NbMo2WIr8Al4 (I4/mmm)

This crystal was built from WIr2Ga (P4/mmm) by making a 1 + 1 superlattice of W and Mo (110) planes, then replacing Ga by Al, then replacing 50% of the W by Nb in an ordered pattern.

How was it computed?
VASP relaxed the cell in r2SCAN, with PBE PAW potentials (Al, Nb_sv, Mo_sv, W_sv, Ir), a 450 eV cutoff, Gaussian smearing of 0.1 eV. A copy was also relaxed with PBEsol (VASP) and the machine-learned potential PET-MAD-S 1.6.

Computing times, on virtual CPUs of a shared AMD EPYC server
Method | k-points | One run
r2SCAN (VASP) | 6×6×6 | not given
r2SCAN (GPAW) | 6×6×6 | 11 min on 8 CPUs
PBEsol (VASP) | 6×6×6 | not given
r2SCAN-L (VASP) | 6×6×6 | not given
PET-MAD-S 1.6 | n/a | under 1 s on 1 CPU
One run is the wall time to compute the 16-atom cell from scratch, at fixed geometry with those k-points, plus any analysis of its bands, orbitals and charges, which differs between methods.

The density of states is a broadened average over interpolated bands, and can be 20% or more from the value at the Fermi level itself.

Where are the atoms?
data_NbMo2WIr8Al4
_symmetry_space_group_name_H-M 'I4/mmm'
_symmetry_Int_Tables_number 139
_cell_length_a 5.709
_cell_length_b 5.709
_cell_length_c 14.003
_cell_angle_alpha 90
_cell_angle_beta 90
_cell_angle_gamma 90
loop_
_atom_site_label
_atom_site_fract_x
_atom_site_fract_y
_atom_site_fract_z
Al1 0 0.5 0.25
Al2 0 0 0.2515
Mo1 0 0.5 0
Nb1 0 0 0.5
W1 0 0 0
Ir1 0.2482 0.2482 0.1351

What does the calculation predict?
Method | Formation energy (eV/atom) | Volume per atom (Å³) | Bulk modulus (GPa) | Density of states within 0.4 eV of E_F (states/eV per atom)
r2SCAN | −0.755 | 14.26 | n/a | 0.32
PBEsol | −0.684 | 14.11 | n/a | 0.35
PET-MAD-S 1.6 | −0.692 | 14.32 | 219 | n/a

It has no band gap in r2SCAN, and the states at the Fermi level are mainly Ir d and Mo d.

What is known of its stability?
At 0 K, PET-MAD-S 1.6 finds no imaginary vibration in a supercell of 64 atoms. Its r2SCAN energy of mixing from MoWIr4Al2 and NbMoIr4Al2 in the P4/mmm structure is −8 meV/atom.